Relaxed structures: Cu6AuSn

In Cu6AuSn, a fraction x of the Cu atoms was replaced by Pd. Every composition used one cell of 8 atoms with 6 of these sites, and the atoms and the lattice relaxed.

Cu6AuSn (P-6m2), relaxed in HSE06:
{"group": "P-6m2", "cell": {"a": 5.417, "c": 4.379}, "sites": [["Au", "1a", 0, 0, 0], ["Cu", "3j", 0.5065, 0.0131, 0], ["Cu", "3k", 0.3454, 0.1727, 0.5], ["Sn", "1d", "1/3", "2/3", 0.5]]}

Cu4Pd2AuSn (Amm2), relaxed in PBEsol:
{"group": "Amm2", "cell": {"a": 4.411, "b": 5.435, "c": 9.342}, "sites": [["Au", "2a", 0, 0, 0.0079], ["Cu", "4d", 0, 0.2364, 0.7468], ["Cu", "4e", 0.5, 0.2481, 0.5858], ["Pd", "2a", 0, 0, 0.4998], ["Pd", "2b", 0.5, 0, 0.828], ["Sn", "2b", 0.5, 0, 0.3324]]}

Cu4Pd2AuSn (Amm2), relaxed in HSE06:
{"group": "Amm2", "cell": {"a": 4.474, "b": 5.443, "c": 9.55}, "sites": [["Au", "2a", 0, 0, 0.9944], ["Cu", "4d", 0, 0.2392, 0.2546], ["Cu", "4e", 0.5, 0.2483, 0.4125], ["Pd", "2a", 0, 0, 0.5025], ["Pd", "2b", 0.5, 0, 0.1712], ["Sn", "2b", 0.5, 0, 0.6643]]}

Cu2Pd4AuSn (Amm2), relaxed in PBEsol:
{"group": "Amm2", "cell": {"a": 4.482, "b": 5.692, "c": 9.245}, "sites": [["Au", "2a", 0, 0, 0.008], ["Cu", "2a", 0, 0, 0.5187], ["Cu", "2b", 0.5, 0, 0.8224], ["Pd", "4d", 0, 0.2473, 0.7609], ["Pd", "4e", 0.5, 0.2424, 0.5709], ["Sn", "2b", 0.5, 0, 0.3206]]}

Cu2Pd4AuSn (Amm2), relaxed in HSE06:
{"group": "Amm2", "cell": {"a": 4.528, "b": 5.827, "c": 9.214}, "sites": [["Au", "2a", 0, 0, 0.014], ["Cu", "2a", 0, 0, 0.5251], ["Cu", "2b", 0.5, 0, 0.8163], ["Pd", "4d", 0, 0.2497, 0.2677], ["Pd", "4e", 0.5, 0.2413, 0.5646], ["Sn", "2b", 0.5, 0, 0.3132]]}

CuPd5AuSn (Amm2), relaxed in PBEsol:
{"group": "Amm2", "cell": {"a": 4.555, "b": 5.649, "c": 9.4}, "sites": [["Au", "2a", 0, 0, 0.0061], ["Cu", "2a", 0, 0, 0.5195], ["Pd", "2b", 0.5, 0, 0.8242], ["Pd", "4d", 0, 0.2481, 0.2589], ["Pd", "4e", 0.5, 0.2443, 0.5716], ["Sn", "2b", 0.5, 0, 0.3226]]}

CuPd5AuSn (Amm2), relaxed in HSE06:
{"group": "Amm2", "cell": {"a": 4.586, "b": 5.754, "c": 9.418}, "sites": [["Au", "2a", 0, 0, 0.0098], ["Cu", "2a", 0, 0, 0.5244], ["Pd", "2b", 0.5, 0, 0.8202], ["Pd", "4d", 0, 0.2452, 0.264], ["Pd", "4e", 0.5, 0.2434, 0.567], ["Sn", "2b", 0.5, 0, 0.317]]}

Pd6AuSn (P-6m2), relaxed in PBEsol:
{"group": "P-6m2", "cell": {"a": 5.569, "c": 4.592}, "sites": [["Au", "1a", 0, 0, 0], ["Pd", "3j", 0.5013, 0.0026, 0], ["Pd", "3k", 0.3335, 0.1668, 0.5], ["Sn", "1d", "1/3", "2/3", 0.5]]}

Pd6AuSn (P-6m2), relaxed in HSE06:
{"group": "P-6m2", "cell": {"a": 5.615, "c": 4.624}, "sites": [["Au", "1a", 0, 0, 0], ["Pd", "3j", 0.0003, 0.5001, 0], ["Pd", "3k", 0.3331, 0.1666, 0.5], ["Sn", "1d", "1/3", "2/3", 0.5]]}
